Crystal record: PtSbTe (Pmn21)

The starting structure is a calculated one from the Alexandria database (agm005610033).

Our DFT code relaxed the cell in r2SCAN, with our DFT code's soft PAW datasets, plane waves to 500 eV, Gaussian smearing of 0.1 eV. A copy was also relaxed with the hybrid HSE06 (our DFT code), PBEsol (our DFT code) and the machine-learned potential MACE-MPA-0.

Computing times, on virtual CPUs of a shared AMD EPYC server
Method | k-points | One run
r2SCAN (our DFT code) | 9×7×6 | 3.7 min on 1 CPU
PBEsol (our DFT code) | 9×7×6 | 94 s on 1 CPU
mBEEF (VASP) | 9×7×6 | not given
r2SCAN+SOC (our DFT code) | 9×7×6 | 3.9 min on 2 CPUs
HSE06 (our DFT code) | 7×6×5 | 4 min on 4 CPUs
HISS (our DFT code) | 7×6×5 | 4 min on 4 CPUs
MACE-MPA-0 | n/a | under 1 s on 1 CPU
One run is the wall time to compute the 6-atom cell from scratch, at fixed geometry with those k-points, plus any analysis of its bands, orbitals and charges, which differs between methods.

HSE06 tends to make a metal's bands too wide and its moments too large, so a GGA is often nearer to measurement. The density of states is a broadened average over interpolated bands, and can be 20% or more from the value at the Fermi level itself.

data_PtSbTe
_symmetry_space_group_name_H-M 'Pmn21'
_symmetry_Int_Tables_number 31
_cell_length_a 4.179
_cell_length_b 5.479
_cell_length_c 6.575
_cell_angle_alpha 90
_cell_angle_beta 90
_cell_angle_gamma 90
loop_
_atom_site_label
_atom_site_fract_x
_atom_site_fract_y
_atom_site_fract_z
Sb1 0 0.0303 0.3693
Te1 0 0.464 0.6287
Pt1 0 0.237 0.0001

Property | r2SCAN | HSE06 | PBEsol | MACE-MPA-0
Formation energy (eV/atom) | −0.417 | −0.487 | −0.389 | −0.433
Volume per atom (Å³) | 25.09 | 24.68 | 24.51 | 25.30
Bulk modulus (GPa) | n/a | 105 | 105 | 86
Density of states at E_F (states/eV per atom) | 0.51 | 0.43 | 0.52 | n/a
Shear modulus (GPa) | n/a | 30 | 29 | 33
Debye temperature from elasticity (K) | n/a | 200 | 196 | 208
Highest phonon at Γ (cm⁻¹) | 187 | 190 | 189 | 168

It has no band gap in r2SCAN. It has none in HSE06 or HISS either. BLYP in the program VASP disagrees on the volume per atom, giving 27.47 Å³.

A sample of this composition has been made, with a cell that fits P213 (quoted by Garcia i Sobany, 2009).

At 0 K, r2SCAN finds no imaginary vibration at the zone centre.